Relaxed structures: SnZrGe2Si2N8

One point defect at a time was put into SnZrGe2Si2N8: Zr-on-Si antisite (site 2 of 2); Si-on-Ge antisite (site 2 of 2). The perfect cell has 28 atoms. Its lattice was held, and the atoms relaxed.

SnZrGe2Si2N8 (Pm), relaxed in PBE:
{"group": "Pm", "cell": {"a": 8.266, "b": 3.149, "c": 8.305, "beta": 119.66}, "sites": [["Ge", "1a", 0.165, 0, 0.7483], ["Ge", "1b", 0.7635, 0.5, 0.6], ["N", "1a", 0.0115, 0, 0.3179], ["N", "1a", 0.2904, 0, 0.003], ["N", "1a", 0.3418, 0, 0.6699], ["N", "1a", 0.7026, 0, 0.6835], ["N", "1b", 0.0209, 0.5, 0.6704], ["N", "1b", 0.3143, 0.5, 0.3725], ["N", "1b", 0.6519, 0.5, 0.9393], ["N", "1b", 0.67, 0.5, 0.346], ["Si", "1a", 0.2525, 0, 0.4316], ["Si", "1a", 0.5863, 0, 0.8147], ["Sn", "1b", 0.39, 0.5, 0.1715], ["Zr", "1b", 0.8393, 0.5, 0.2313]]}

A neutral Zr-on-Si antisite (site 2 of 2) in SnZrGe2Si2N8 (Pm), 28-atom cell, relaxed in PBE:
28
Lattice="0 -6.297 0 8.2663 0 -0.0135 4.1216 3.1485 7.2099" pbc="T T T"
N 6.303 -3.149 0.013
Sn 5.683 -4.69 1.126
Sn 5.683 -1.607 1.126
Zr 2.254 -4.707 1.703
Zr 2.254 -1.59 1.703
N 9.516 0 2.226
N 9.428 -3.149 2.329
N 4.148 -4.717 2.453
N 4.148 -1.58 2.453
N 7.015 -4.555 2.633
N 7.015 -1.742 2.633
Si 7.869 -3.149 3.068
Zr 7.77 0 3.252
Ge 4.49 -1.587 4.267
Ge 4.49 1.587 4.267
N 8.172 -3.149 4.805
N 10.9 -1.574 4.756
N 5.438 0 4.801
N 10.9 1.574 4.756
N 5.278 -3.149 4.939
N 8.307 0 5.194
Ge 9.991 -3.149 5.31
Ge 10.12 0 5.428
Si 6.764 -3.149 5.895
Si 6.788 0 6.009
N 6.69 -1.592 6.815
N 6.69 1.592 6.815
N 9.982 -3.149 7.159

A neutral Si-on-Ge antisite (site 2 of 2) in SnZrGe2Si2N8 (Pm), 28-atom cell, relaxed in PBE:
28
Lattice="0 -6.297 0 8.2663 0 -0.0135 4.1216 3.1485 7.2099" pbc="T T T"
N 5.868 0 0.025
Sn 5.745 -4.711 1.227
Sn 5.745 -1.586 1.227
Zr 2.29 -4.721 1.636
Zr 2.29 -1.576 1.636
N 9.489 0 2.235
N 9.506 -3.149 2.289
N 4.145 -4.718 2.5
N 4.145 -1.58 2.5
N 7.218 -4.722 2.669
N 7.218 -1.575 2.669
Si 7.972 -3.149 3.095
Si 7.99 0 3.101
Ge 4.396 -1.56 4.344
Ge 4.396 1.56 4.344
N 8.197 -3.149 4.812
N 8.294 0 4.829
N 5.237 -3.149 4.941
N 10.825 -1.497 4.897
N 5.306 0 4.902
N 10.825 1.497 4.897
Ge 9.978 -3.149 5.397
Si 9.976 0 5.42
Si 6.819 0 5.842
Si 6.767 -3.149 5.851
N 6.763 -1.571 6.743
N 6.763 1.571 6.743
N 9.922 0 7.165
